Relaxed structures: CdGa2GeN4

Biaxial strain was applied to CdGa2GeN4 in the (001) plane. Positive strain is tensile. The atoms and the rest of the lattice relaxed, so that the only stress is the imposed one.

CdGa2GeN4 (I-4), -1.5% biaxial strain in the (001) plane, relaxed in PBEsol (VASP):
{"group": "I-4", "cell": {"a": 4.523, "c": 9.394}, "sites": [["Cd", "2a", 0, 0, 0], ["Ga", "2b", 0, 0, 0.5], ["Ga", "2d", 0, 0.5, 0.75], ["Ge", "2c", 0, 0.5, 0.25], ["N", "8g", 0.2175, 0.7665, 0.3619]]}

CdGa2GeN4 (I-4), -0.75% biaxial strain in the (001) plane, relaxed in PBEsol (VASP):
{"group": "I-4", "cell": {"a": 4.557, "c": 9.317}, "sites": [["Cd", "2a", 0, 0, 0], ["Ga", "2b", 0, 0, 0.5], ["Ga", "2d", 0, 0.5, 0.75], ["Ge", "2c", 0, 0.5, 0.25], ["N", "8g", 0.2173, 0.7664, 0.3619]]}

CdGa2GeN4 (I-4), +0.75% biaxial strain in the (001) plane, relaxed in PBEsol (VASP):
{"group": "I-4", "cell": {"a": 4.626, "c": 9.161}, "sites": [["Cd", "2a", 0, 0, 0], ["Ga", "2b", 0, 0, 0.5], ["Ga", "2d", 0, 0.5, 0.75], ["Ge", "2c", 0, 0.5, 0.25], ["N", "8g", 0.2169, 0.7662, 0.3619]]}

CdGa2GeN4 (I-4), +1.5% biaxial strain in the (001) plane, relaxed in PBEsol (VASP):
{"group": "I-4", "cell": {"a": 4.66, "c": 9.08}, "sites": [["Cd", "2a", 0, 0, 0], ["Ga", "2b", 0, 0, 0.5], ["Ga", "2d", 0, 0.5, 0.75], ["Ge", "2c", 0, 0.5, 0.25], ["N", "8g", 0.2168, 0.7661, 0.3618]]}

CdGa2GeN4 (I-4), +1.5% biaxial strain in the (001) plane, other dimensions held, relaxed in PBEsol (VASP):
{"group": "I-4", "cell": {"a": 4.66, "c": 9.24}, "sites": [["Cd", "2a", 0, 0, 0], ["Ga", "2b", 0, 0, 0.5], ["Ga", "2d", 0, 0.5, 0.75], ["Ge", "2c", 0, 0.5, 0.25], ["N", "8g", 0.2167, 0.7659, 0.3619]]}
